Relaxed structures: CdIn2O4

The amount of Co in CdIn2O4 was varied, by putting it in place of one In atom in cells of 28 and 14 atoms. In each cell the atoms and the lattice relaxed.

Co substituting for In in CdIn2O4 (Fd-3m), 12.5% Co, relaxed in HSE06:
{"group": "P2/m", "cell": {"a": 6.394, "b": 6.456, "c": 9.071, "beta": 90.81}, "sites": [["Cd", "2m", 0.2478, 0, 0.6312], ["Cd", "2n", 0.2487, 0.5, 0.8823], ["Co", "1a", 0, 0, 0], ["In", "1d", 0.5, 0, 0], ["In", "1f", 0, 0.5, 0.5], ["In", "1h", 0.5, 0.5, 0.5], ["In", "4o", 0.2407, 0.248, 0.2445], ["O", "2m", 0.0149, 0, 0.2151], ["O", "2m", 0.4681, 0, 0.2357], ["O", "2n", 0.0218, 0.5, 0.263], ["O", "2n", 0.4694, 0.5, 0.2555], ["O", "4o", 0.227, 0.2072, 0.0072], ["O", "4o", 0.2492, 0.273, 0.4853]]}

Co substituting for In in CdIn2O4 (Fd-3m), 12.5% Co, relaxed in PBEsol:
{"group": "P2/m", "cell": {"a": 6.398, "b": 6.456, "c": 9.07, "beta": 90.77}, "sites": [["Cd", "2m", 0.247, 0, 0.6317], ["Cd", "2n", 0.2478, 0.5, 0.8832], ["Co", "1a", 0, 0, 0], ["In", "1d", 0.5, 0, 0], ["In", "1f", 0, 0.5, 0.5], ["In", "1h", 0.5, 0.5, 0.5], ["In", "4o", 0.2409, 0.2481, 0.2446], ["O", "2m", 0.0134, 0, 0.2133], ["O", "2m", 0.4691, 0, 0.2365], ["O", "2n", 0.0209, 0.5, 0.2626], ["O", "2n", 0.4709, 0.5, 0.2542], ["O", "4o", 0.2243, 0.2061, 0.0062], ["O", "4o", 0.2493, 0.2716, 0.4858]]}

Co substituting for In in CdIn2O4 (Fd-3m), 12.5% Co, relaxed in r2SCAN:
{"group": "P2/m", "cell": {"a": 6.402, "b": 6.468, "c": 9.082, "beta": 90.86}, "sites": [["Cd", "2m", 0.2474, 0, 0.6311], ["Cd", "2n", 0.2494, 0.5, 0.8829], ["Co", "1a", 0, 0, 0], ["In", "1d", 0.5, 0, 0], ["In", "1f", 0, 0.5, 0.5], ["In", "1h", 0.5, 0.5, 0.5], ["In", "4o", 0.2405, 0.2481, 0.2445], ["O", "2m", 0.0144, 0, 0.2151], ["O", "2m", 0.4681, 0, 0.2361], ["O", "2n", 0.0211, 0.5, 0.2629], ["O", "2n", 0.4695, 0.5, 0.2552], ["O", "4o", 0.2267, 0.2072, 0.0068], ["O", "4o", 0.2492, 0.2726, 0.4854]]}

Co substituting for In in CdIn2O4 (Fd-3m), 12.5% Co, relaxed in r2SCAN+rVV10:
{"group": "P2/m", "cell": {"a": 6.38, "b": 6.449, "c": 9.052, "beta": 90.89}, "sites": [["Cd", "2m", 0.2471, 0, 0.631], ["Cd", "2n", 0.2499, 0.5, 0.8834], ["Co", "1a", 0, 0, 0], ["In", "1d", 0.5, 0, 0], ["In", "1f", 0, 0.5, 0.5], ["In", "1h", 0.5, 0.5, 0.5], ["In", "4o", 0.2403, 0.2481, 0.2445], ["O", "2m", 0.014, 0, 0.215], ["O", "2m", 0.4682, 0, 0.2363], ["O", "2n", 0.0205, 0.5, 0.2627], ["O", "2n", 0.4697, 0.5, 0.255], ["O", "4o", 0.2265, 0.2073, 0.0065], ["O", "4o", 0.2492, 0.2723, 0.4855]]}

Co substituting for In in CdIn2O4 (Fd-3m), 12.5% Co, relaxed in HISS:
{"group": "P2/m", "cell": {"a": 6.352, "b": 6.414, "c": 9.017, "beta": 90.83}, "sites": [["Cd", "2m", 0.248, 0, 0.631], ["Cd", "2n", 0.249, 0.5, 0.882], ["Co", "1a", 0, 0, 0], ["In", "1d", 0.5, 0, 0], ["In", "1f", 0, 0.5, 0.5], ["In", "1h", 0.5, 0.5, 0.5], ["In", "4o", 0.2407, 0.248, 0.2446], ["O", "2m", 0.0151, 0, 0.2154], ["O", "2m", 0.4678, 0, 0.2355], ["O", "2n", 0.022, 0.5, 0.2632], ["O", "2n", 0.4691, 0.5, 0.2559], ["O", "4o", 0.2276, 0.2076, 0.0074], ["O", "4o", 0.2492, 0.2732, 0.4852]]}

Co substituting for In in CdIn2O4 (Fd-3m), 25% Co, relaxed in HSE06:
{"group": "R-3m", "cell": {"a": 6.41, "c": 15.258}, "sites": [["Cd", "6c", 0, 0, 0.1242], ["Co", "3b", 0, 0, 0.5], ["In", "9e", 0, 0.5, 0], ["O", "6c", 0, 0, 0.2637], ["O", "18h", 0.0517, 0.5259, 0.2459]]}

Co substituting for In in CdIn2O4 (Fd-3m), 25% Co, relaxed in PBEsol:
{"group": "R-3m", "cell": {"a": 6.407, "c": 15.264}, "sites": [["Cd", "6c", 0, 0, 0.1238], ["Co", "3b", 0, 0, 0.5], ["In", "9e", 0, 0.5, 0], ["O", "6c", 0, 0, 0.263], ["O", "18h", 0.0524, 0.5262, 0.245]]}

Co substituting for In in CdIn2O4 (Fd-3m), 25% Co, relaxed in r2SCAN:
{"group": "R-3m", "cell": {"a": 6.424, "c": 15.261}, "sites": [["Cd", "6c", 0, 0, 0.1235], ["Co", "3b", 0, 0, 0.5], ["In", "9e", 0, 0.5, 0], ["O", "6c", 0, 0, 0.2634], ["O", "18h", 0.0515, 0.5257, 0.2458]]}

Co substituting for In in CdIn2O4 (Fd-3m), 25% Co, relaxed in r2SCAN+rVV10:
{"group": "R-3m", "cell": {"a": 6.406, "c": 15.197}, "sites": [["Cd", "6c", 0, 0, 0.1231], ["Co", "3b", 0, 0, 0.5], ["In", "9e", 0, 0.5, 0], ["O", "6c", 0, 0, 0.2631], ["O", "18h", 0.0513, 0.5256, 0.2457]]}

Co substituting for In in CdIn2O4 (Fd-3m), 25% Co, relaxed in HISS:
{"group": "R-3m", "cell": {"a": 6.372, "c": 15.151}, "sites": [["Cd", "6c", 0, 0, 0.124], ["Co", "3b", 0, 0, 0.5], ["In", "9e", 0, 0.5, 0], ["O", "6c", 0, 0, 0.2638], ["O", "18h", 0.0515, 0.5257, 0.2461]]}
